Relaxed structures: Sr3Ir2O7

In Sr3Ir2O7, every Ir atom was replaced by Ru, Rh or Pt. Each began in the structure of Sr3Ir2O7, and the atoms and the lattice relaxed within its symmetry.

Sr3Ir2O7 (C2/m), unstable to distortion according to a learned potential, relaxed in PBEsol (VASP) (doubtful):
{"group": "C2/m", "cell": {"a": 5.473, "b": 5.634, "c": 10.581, "beta": 104.46}, "sites": [["Ir", "4i", 0.099, 0, 0.1987], ["O", "2a", 0, 0, 0], ["O", "4i", 0.1947, 0, 0.3947], ["O", "8j", 0.1275, 0.272, 0.806], ["Sr", "2b", 0, 0.5, 0], ["Sr", "4i", 0.1929, 0.5, 0.3698]]}

Sr3Ru2O7 (I4/mmm), spin-polarized, unstable to distortion according to a learned potential, relaxed in PBEsol (VASP):
{"group": "I4/mmm", "cell": {"a": 3.899, "c": 20.321}, "sites": [["O", "2b", 0, 0, 0.5], ["O", "4e", 0, 0, 0.3037], ["O", "8g", 0, 0.5, 0.0968], ["Ru", "4e", 0, 0, 0.4019], ["Sr", "2a", 0, 0, 0], ["Sr", "4e", 0, 0, 0.1845]]}
